Relaxed structures: Ru2Al3

The outermost plane of Al on both faces of a (001) film of Ru2Al3 was replaced by Ti, Co or Ge. The film has 10 atoms in its cell. They relaxed, at the in-plane lattice that an earlier step gave it.

A (001) film of Ru2Al3, about 14 Å thick, relaxed in PBEsol (VASP):
10
Lattice="3.0715 0 0 0 3.0715 0 0 0 25.6653" pbc="T T F"
Al 1.536 1.536 6.578
Ru 0 0 7.749
Al 1.536 1.536 9.298
Ru 0 0 10.784
Al 1.536 1.536 12.046
Al 0 0 13.619
Ru 1.536 1.536 14.881
Al 0 0 16.367
Ru 1.536 1.536 17.917
Al 0 0 19.088

A (001) film of Ru2Al3, about 14 Å thick, with Ti for the outermost Al, spin-polarized, relaxed in PBEsol (VASP):
10
Lattice="3.0715 0 0 0 3.0715 0 0 0 25.4981" pbc="T T F"
Ti 1.536 1.536 6.349
Ru 0 0 7.604
Al 1.536 1.536 9.23
Ru 0 0 10.66
Al 1.536 1.536 11.957
Al 0 0 13.541
Ru 1.536 1.536 14.838
Al 0 0 16.268
Ru 1.536 1.536 17.894
Ti 0 0 19.149

A (001) film of Ru2Al3, about 14 Å thick, with Co for the outermost Al, spin-polarized, relaxed in PBEsol (VASP):
10
Lattice="3.0715 0 0 0 3.0715 0 0 0 25.4981" pbc="T T F"
Co 1.536 1.536 6.605
Ru 0 0 7.677
Al 1.536 1.536 9.239
Ru 0 0 10.684
Al 1.536 1.536 11.968
Al 0 0 13.53
Ru 1.536 1.536 14.815
Al 0 0 16.26
Ru 1.536 1.536 17.821
Co 0 0 18.893

A (001) film of Ru2Al3, about 14 Å thick, with Ge for the outermost Al, relaxed in PBEsol (VASP):
10
Lattice="3.0715 0 0 0 3.0715 0 0 0 25.4981" pbc="T T F"
Ge 1.536 1.536 6.404
Ru 0 0 7.688
Al 1.536 1.536 9.23
Ru 0 0 10.701
Al 1.536 1.536 11.967
Al 0 0 13.531
Ru 1.536 1.536 14.797
Al 0 0 16.269
Ru 1.536 1.536 17.81
Ge 0 0 19.094
